Na2AgPd3Al4 (P-4m2)

This crystal was modelled from Sr2PtPd3Al4 (P-4m2) by replacing Pt by Ag, then replacing Sr by Na.

Method
r2SCAN: meta-GGA DFT (VASP), gave the structure
PBEsol: plane-wave DFT (VASP), relaxed for itself
PET-OMAD-S: machine-learned potential, relaxed for itself

Computing times, on virtual CPUs of a shared AMD EPYC server
Method | k-points | One run
r2SCAN (VASP) | 7×7×3 | 2.7 min on 1 CPU
PBEsol (VASP) | 7×7×3 | 57 s on 1 CPU
revTPSS (VASP) | 7×7×3 | 4.5 min on 1 CPU
PET-OMAD-S | n/a | under 1 s on 1 CPU
One run is the wall time to compute the 10-atom cell from scratch, at fixed geometry with those k-points, plus any analysis of its bands, orbitals and charges, which differs between methods.

The density of states is a broadened average over interpolated bands, and can be 20% or more from the value at the Fermi level itself.

Structure
{"space_group": "P-4m2 (No. 115)", "abc_angstrom": [4.315, 4.315, 10.113], "angles": [90, 90, 90], "sites": [["Al", "1c", 0.5, 0.5, 0.5], ["Al", "1d", 0, 0, 0.5], ["Al", "2g", 0, 0.5, 0.1323], ["Na", "2g", 0.5, 0, 0.2471], ["Pd", "1a", 0, 0, 0], ["Pd", "2g", 0, 0.5, 0.374], ["Ag", "1b", 0.5, 0.5, 0]]}

Properties
Method | Formation energy (eV/atom) | Volume per atom (Å³) | Bulk modulus (GPa) | Density of states at E_F (states/eV per atom)
r2SCAN | −0.403 | 18.83 | n/a | 0.36
PBEsol | −0.359 | 18.63 | n/a | 0.38
PET-OMAD-S | −0.357 | 18.38 | 71 | n/a

It has no band gap in r2SCAN.

Stability
At 0 K, PET-OMAD-S finds no imaginary vibration in a supercell of 40 atoms.